Relaxed structures: MnFePt6

A uniaxial stress strained MnFePt6 along [110]. Positive strain is tensile. The atoms and the rest of the lattice relaxed, so that the only stress is the imposed one.

MnFePt6 (P4/mmm), spin-polarized, relaxed in r2SCAN (VASP):
{"group": "P4/mmm", "cell": {"a": 3.896, "c": 7.83}, "sites": [["Fe", "1a", 0, 0, 0], ["Mn", "1b", 0, 0, 0.5], ["Pt", "1c", 0.5, 0.5, 0], ["Pt", "1d", 0.5, 0.5, 0.5], ["Pt", "4i", 0, 0.5, 0.2461]]}

MnFePt6 (P4/mmm), +0.5% uniaxial strain along [110], spin-polarized, relaxed in r2SCAN (VASP):
{"group": "Cmmm", "cell": {"a": 5.507, "b": 5.537, "c": 7.81}, "sites": [["Fe", "2a", 0, 0, 0], ["Mn", "2d", 0, 0, 0.5], ["Pt", "2b", 0, 0.5, 0], ["Pt", "2c", 0, 0.5, 0.5], ["Pt", "8m", 0.25, 0.25, 0.2461]]}

MnFePt6 (P4/mmm), +0.5% uniaxial strain along [110], spin-polarized, relaxed in PBEsol (VASP):
{"group": "Cmmm", "cell": {"a": 5.459, "b": 5.49, "c": 7.721}, "sites": [["Fe", "2a", 0, 0, 0], ["Mn", "2d", 0, 0, 0.5], ["Pt", "2b", 0, 0.5, 0], ["Pt", "2c", 0, 0.5, 0.5], ["Pt", "8m", 0.25, 0.25, 0.2474]]}

MnFePt6 (P4/mmm), +1% uniaxial strain along [110], spin-polarized, relaxed in r2SCAN (VASP):
{"group": "Cmmm", "cell": {"a": 5.504, "b": 5.565, "c": 7.788}, "sites": [["Fe", "2a", 0, 0, 0], ["Mn", "2d", 0, 0, 0.5], ["Pt", "2b", 0, 0.5, 0], ["Pt", "2c", 0, 0.5, 0.5], ["Pt", "8m", 0.25, 0.25, 0.246]]}

MnFePt6 (P4/mmm), +1% uniaxial strain along [110], spin-polarized, relaxed in PBEsol (VASP):
{"group": "Cmmm", "cell": {"a": 5.456, "b": 5.517, "c": 7.702}, "sites": [["Fe", "2a", 0, 0, 0], ["Mn", "2d", 0, 0, 0.5], ["Pt", "2b", 0, 0.5, 0], ["Pt", "2c", 0, 0.5, 0.5], ["Pt", "8m", 0.25, 0.25, 0.2474]]}

MnFePt6 (P4/mmm), +1.5% uniaxial strain along [110], spin-polarized, relaxed in r2SCAN (VASP):
{"group": "Cmmm", "cell": {"a": 5.502, "b": 5.592, "c": 7.766}, "sites": [["Fe", "2a", 0, 0, 0], ["Mn", "2d", 0, 0, 0.5], ["Pt", "2b", 0, 0.5, 0], ["Pt", "2c", 0, 0.5, 0.5], ["Pt", "8m", 0.25, 0.25, 0.246]]}

MnFePt6 (P4/mmm), +1.5% uniaxial strain along [110], spin-polarized, relaxed in PBEsol (VASP):
{"group": "Cmmm", "cell": {"a": 5.453, "b": 5.545, "c": 7.681}, "sites": [["Fe", "2a", 0, 0, 0], ["Mn", "2d", 0, 0, 0.5], ["Pt", "2b", 0, 0.5, 0], ["Pt", "2c", 0, 0.5, 0.5], ["Pt", "8m", 0.25, 0.25, 0.2473]]}

MnFePt6 (P4/mmm), +1.5% uniaxial strain along [110], other dimensions held, spin-polarized, relaxed in r2SCAN (VASP):
{"group": "Cmmm", "cell": {"a": 5.51, "b": 5.592, "c": 7.83}, "sites": [["Fe", "2a", 0, 0, 0], ["Mn", "2d", 0, 0, 0.5], ["Pt", "2b", 0, 0.5, 0], ["Pt", "2c", 0, 0.5, 0.5], ["Pt", "8m", 0.25, 0.25, 0.246]]}

MnFePt6 (P4/mmm), +1.5% uniaxial strain along [110], other dimensions held, spin-polarized, relaxed in PBEsol (VASP):
{"group": "Cmmm", "cell": {"a": 5.463, "b": 5.545, "c": 7.74}, "sites": [["Fe", "2a", 0, 0, 0], ["Mn", "2d", 0, 0, 0.5], ["Pt", "2b", 0, 0.5, 0], ["Pt", "2c", 0, 0.5, 0.5], ["Pt", "8m", 0.25, 0.25, 0.2472]]}
